Relaxed structures: Si2GeN4

In Si2GeN4, one N atom in 16 (site 2 of 4) was replaced by C, O or S. All runs used one cell of 28 atoms, in which the atoms and the lattice relaxed.

C substituting for N (site 2 of 4) in Si2GeN4 (P21/m), 1 in 16, spin-polarized, relaxed in PBEsol (VASP):
28
Lattice="0 0 -5.9677 3.8901 -6.7459 0 -3.9085 -6.7567 0" pbc="T T T"
N -1.134 -11.309 -5.012
N 2.409 -8.781 -5.006
N -1.415 -6.954 -4.991
Si 1.372 -5.581 -5.033
Si -1.62 -5.212 -4.997
N -0.02 -4.545 -5.021
Ge 0.232 -2.725 -5.001
Ge -0.263 -10.795 -3.504
N -0.028 -8.979 -3.504
Si 1.587 -8.363 -3.504
Si -1.387 -7.903 -3.504
C 1.399 -6.558 -3.504
N -2.436 -4.767 -3.504
N 1.106 -2.156 -3.504
N -1.134 -11.309 -1.996
N 2.409 -8.781 -2.003
N -1.415 -6.954 -2.017
Si 1.372 -5.581 -1.975
Si -1.62 -5.212 -2.011
N -0.02 -4.545 -1.988
Ge 0.232 -2.725 -2.007
Ge -0.228 -10.75 -0.52
N 0.005 -8.926 -0.52
Si 1.613 -8.273 -0.52
Si -1.381 -7.888 -0.52
N 1.428 -6.537 -0.52
N -2.441 -4.782 -0.52
N 1.119 -2.148 -0.52

O substituting for N (site 2 of 4) in Si2GeN4 (P21/m), 1 in 16, relaxed in PBEsol (VASP):
28
Lattice="0 0 -5.9555 3.8945 -6.7092 0 -3.9508 -6.7418 0" pbc="T T T"
N -1.17 -11.321 -4.99
N 2.403 -8.674 -4.978
N -1.46 -6.933 -4.983
Si 1.367 -5.55 -5.049
Si -1.636 -5.196 -4.983
N -0.025 -4.547 -4.974
Ge 0.223 -2.711 -4.992
Ge -0.285 -10.747 -3.497
N -0.045 -8.903 -3.497
Si 1.567 -8.308 -3.497
Si -1.444 -7.871 -3.497
O 1.4 -6.527 -3.497
N -2.444 -4.728 -3.497
N 1.11 -2.156 -3.497
N -1.17 -11.321 -2.004
N 2.403 -8.674 -2.016
N -1.46 -6.933 -2.011
Si -1.636 -5.196 -2.011
N -0.025 -4.547 -2.02
Ge 0.223 -2.711 -2.002
Si 1.367 -5.55 -1.945
Ge -0.268 -10.74 -0.519
N -0.028 -8.907 -0.519
Si 1.574 -8.261 -0.519
Si -1.417 -7.869 -0.519
N 1.388 -6.534 -0.519
N -2.437 -4.737 -0.519
N 1.136 -2.16 -0.519

S substituting for N (site 2 of 4) in Si2GeN4 (P21/m), 1 in 16, spin-polarized, relaxed in PBEsol (VASP):
28
Lattice="0 0 -6.0084 3.8348 -6.8608 0 -3.9806 -6.9458 0" pbc="T T T"
Si 1.389 -5.516 -5.338
N -1.239 -11.422 -5.069
N 2.271 -9.111 -5.053
N -1.55 -7.123 -5.023
Si -1.684 -5.359 -5.027
N -0.081 -4.672 -5.008
Ge 0.201 -2.833 -5.035
Ge -0.37 -11.01 -3.528
N -0.158 -9.156 -3.528
Si 1.496 -8.768 -3.528
Si -1.536 -8.085 -3.528
S 1.825 -6.674 -3.528
N -2.481 -4.876 -3.528
N 1.038 -2.193 -3.528
N -1.239 -11.422 -1.987
N 2.271 -9.111 -2.003
N -1.55 -7.123 -2.033
Si -1.684 -5.359 -2.029
N -0.081 -4.672 -2.048
Ge 0.201 -2.833 -2.021
Si 1.389 -5.516 -1.718
Ge -0.304 -10.907 -0.524
N -0.121 -9.084 -0.524
Si 1.506 -8.527 -0.524
Si -1.53 -8.067 -0.524
N 1.436 -6.791 -0.524
N -2.492 -4.913 -0.524
N 1.038 -2.169 -0.524
